Tetragonal Sc2In2As3N from first principles

This crystal was modelled from ScInN2 (P4/mmm; itself made from ScN by substitution) by replacing 75% of the N by As in an ordered pattern.

PBEsol: plane-wave DFT, gave the structure
MACE-MPA-0: machine-learned potential, relaxed for itself
r2SCAN+D3(BJ)-ATM: meta-GGA DFT, relaxed for itself

Computing times, on virtual CPUs of a shared Intel Xeon (Granite Rapids) server
Method | k-points | One run
PBEsol | 9×9×9 | 1.8 min on 1 CPU
r2SCAN+D3(BJ)-ATM | 9×9×9 | 2 min on 1 CPU
MACE-MPA-0 | n/a | under 1 s on 1 CPU
One run is the wall time to compute the 8-atom cell from scratch, at fixed geometry with those k-points, plus any analysis of its bands, orbitals and charges, which differs between methods.

A machine-learned potential finds that this structure, once disturbed, distorts and gains at least 94 meV per atom. The density of states is a broadened average over interpolated bands, and can be 20% or more from the value at the Fermi level itself.

Property | Method and value
Formation energy (eV/atom) | PBEsol gives −0.543, MACE-MPA-0 gives −0.508, r2SCAN+D3(BJ)-ATM gives −0.700
Volume per atom (Å³) | PBEsol gives 19.37, MACE-MPA-0 gives 19.98, r2SCAN+D3(BJ)-ATM gives 19.55
Bulk modulus (GPa) | PBEsol gives 92, MACE-MPA-0 gives 84
Density of states within 0.4 eV of E_F (states/eV per atom) | PBEsol gives 0.21, r2SCAN+D3(BJ)-ATM gives 0.16

It has no band gap in PBEsol, and the states at the Fermi level are mainly As p and Sc d.

At 0 K, MACE-MPA-0 finds it unstable, with imaginary vibration at the zone centre (down to 241i cm⁻¹).

The crystal is tetragonal (I4/mmm). Its primitive cell in JSON:
{"lattice_angstrom": [[0.0, 0.0, -5.2156], [0.0, 5.2156, 0.0], [5.6976, 2.6078, 2.6078]], "species": ["As", "As", "As", "N", "Sc", "Sc", "In", "In"], "fractional": [[0.75, 0.25, 0.5], [0.25, 0.75, 0.5], [0.0, 0.5, 0.0], [0.5, 0.0, 0.0], [0.0, 0.0, 0.0], [0.5, 0.5, 0.0], [0.6899, 0.8101, 0.3797], [0.3101, 0.1899, 0.6203]]}